Relaxed structures: Cu3Se2Te

Biaxial strain was applied to Cu3Se2Te in the (0001) plane. Positive strain is tensile. Indices refer to the conventional cell of the ordered crystal (P3m1). The atoms and the rest of the lattice relaxed, so that the only stress is the imposed one.

Cu3Se2Te (P3m1), -1% biaxial strain in the (0001) plane, relaxed in PBEsol (VASP):
{"group": "P3m1", "cell": {"a": 3.929, "c": 18.004}, "sites": [["Cu", "1a", 0, 0, 0.2195], ["Cu", "1a", 0, 0, 0.5926], ["Cu", "1a", 0, 0, 0.8774], ["Cu", "1c", "2/3", "1/3", 0.123], ["Cu", "1c", "2/3", "1/3", 0.3907], ["Cu", "1c", "2/3", "1/3", 0.8014], ["Se", "1b", "1/3", "2/3", 0.0817], ["Se", "1b", "1/3", "2/3", 0.4253], ["Se", "1b", "1/3", "2/3", 0.561], ["Se", "1c", "2/3", "1/3", 0.2573], ["Te", "1a", 0, 0, 0.7357], ["Te", "1b", "1/3", "2/3", 0.9343]]}

Cu3Se2Te (P3m1), +1% biaxial strain in the (0001) plane, relaxed in PBEsol (VASP):
{"group": "P3m1", "cell": {"a": 4.009, "c": 17.782}, "sites": [["Cu", "1a", 0, 0, 0.2267], ["Cu", "1a", 0, 0, 0.5911], ["Cu", "1a", 0, 0, 0.8794], ["Cu", "1c", "2/3", "1/3", 0.1192], ["Cu", "1c", "2/3", "1/3", 0.3915], ["Cu", "1c", "2/3", "1/3", 0.7995], ["Se", "1b", "1/3", "2/3", 0.0812], ["Se", "1b", "1/3", "2/3", 0.4245], ["Se", "1b", "1/3", "2/3", 0.5617], ["Se", "1c", "2/3", "1/3", 0.2556], ["Te", "1a", 0, 0, 0.7366], ["Te", "1b", "1/3", "2/3", 0.9331]]}

Cu3Se2Te (P3m1), +2% biaxial strain in the (0001) plane, relaxed in PBEsol (VASP):
{"group": "P3m1", "cell": {"a": 4.048, "c": 17.688}, "sites": [["Cu", "1a", 0, 0, 0.2316], ["Cu", "1a", 0, 0, 0.5904], ["Cu", "1a", 0, 0, 0.8804], ["Cu", "1c", "2/3", "1/3", 0.1172], ["Cu", "1c", "2/3", "1/3", 0.3915], ["Cu", "1c", "2/3", "1/3", 0.798], ["Se", "1b", "1/3", "2/3", 0.0809], ["Se", "1b", "1/3", "2/3", 0.4241], ["Se", "1b", "1/3", "2/3", 0.5619], ["Se", "1c", "2/3", "1/3", 0.2546], ["Te", "1a", 0, 0, 0.7369], ["Te", "1b", "1/3", "2/3", 0.9325]]}

Cu3Se2Te (P3m1), +2% biaxial strain in the (0001) plane, other dimensions held, relaxed in PBEsol (VASP):
{"group": "P3m1", "cell": {"a": 4.048, "c": 17.89}, "sites": [["Cu", "1a", 0, 0, 0.2315], ["Cu", "1a", 0, 0, 0.591], ["Cu", "1a", 0, 0, 0.8799], ["Cu", "1c", "2/3", "1/3", 0.1177], ["Cu", "1c", "2/3", "1/3", 0.391], ["Cu", "1c", "2/3", "1/3", 0.798], ["Se", "1b", "1/3", "2/3", 0.0803], ["Se", "1b", "1/3", "2/3", 0.4246], ["Se", "1b", "1/3", "2/3", 0.5614], ["Se", "1c", "2/3", "1/3", 0.2544], ["Te", "1a", 0, 0, 0.7373], ["Te", "1b", "1/3", "2/3", 0.9327]]}
